La2YLu3O9 (P3m1)

The starting structure is that of La2O3 (P-3m1), with 1/2 of the La replaced by Lu and 1/6 of the La replaced by Y in one ordered arrangement.

Method
Our DFT code relaxed the cell in HSE06, with our DFT code's soft PAW datasets, plane waves to 420 eV, Gaussian smearing of 0.02 eV. A copy was also relaxed with the machine-learned potential MACE-MPA-0, r2SCAN+D3(BJ) (our DFT code) and PBEsol (our DFT code).

Computing times, on virtual CPUs of a shared AMD EPYC server
Method | k-points | One run
HSE06 (our DFT code) | 7×7×2 | 94 s on 4 CPUs
HSE06 (VASP) | 3×3×1 | not given
PBEsol (our DFT code) | 7×7×2 | 49 s on 1 CPU
r2SCAN (our DFT code) | 7×7×2 | 68 s on 1 CPU
r2SCAN+D3(BJ) (our DFT code) | 7×7×2 | 49 s on 1 CPU
TASK (VASP) | 7×7×2 | not given
HSE03 (VASP) | 4×4×1 | not given
MACE-MPA-0 | n/a | under 1 s on 1 CPU
One run is the wall time to compute the 15-atom cell from scratch, at fixed geometry with those k-points, plus any analysis of its bands, orbitals and charges, which differs between methods. Semilocal runs correct the energies, forces and stresses of HSE06 (VASP) for a coarse k-mesh, and a single run's time leaves them out.

Properties
Property | Method and value
Formation energy (eV/atom) | HSE06 gives −3.540, MACE-MPA-0 gives −3.639, r2SCAN+D3(BJ) gives −3.761, PBEsol gives −3.486
Mean static permittivity | r2SCAN+D3(BJ) gives 20.9, PBEsol gives 22.4
Bulk modulus (GPa) | PBEsol gives 143
Long-wavelength refractive index | r2SCAN+D3(BJ) gives 2.08, PBEsol gives 2.18
Shear modulus (GPa) | PBEsol gives 36

Stability
At 0 K, PBEsol finds no imaginary vibration at the zone centre, though MACE-MPA-0 finds it unstable against strain.

Structure
The crystal is trigonal (P3m1). Its primitive cell in fractional coordinates:
a, b, c = 3.713, 3.713, 17.703 Å; α, β, γ = 90°, 90°, 120°
O 0 0 0.8812
O 0.3333 0.6667 0.7811
O 0.6667 0.3333 0.0113
O 0 0 0.5348
O 0.3333 0.6667 0.4359
O 0.6667 0.3333 0.6651
O 0 0 0.2192
O 0.3333 0.6667 0.1237
O 0.6667 0.3333 0.3262
Y 0 0 0.7529
La 0.3333 0.6667 0.9277
La 0.3333 0.6667 0.5813
Lu 0 0 0.4097
Lu 0 0 0.0968
Lu 0.3333 0.6667 0.2533

La has 7 O at 2.30 to 2.61 Å; Y has 7 O at 2.20 to 2.65 Å; Lu has 7 O at 2.17 to 2.62 Å.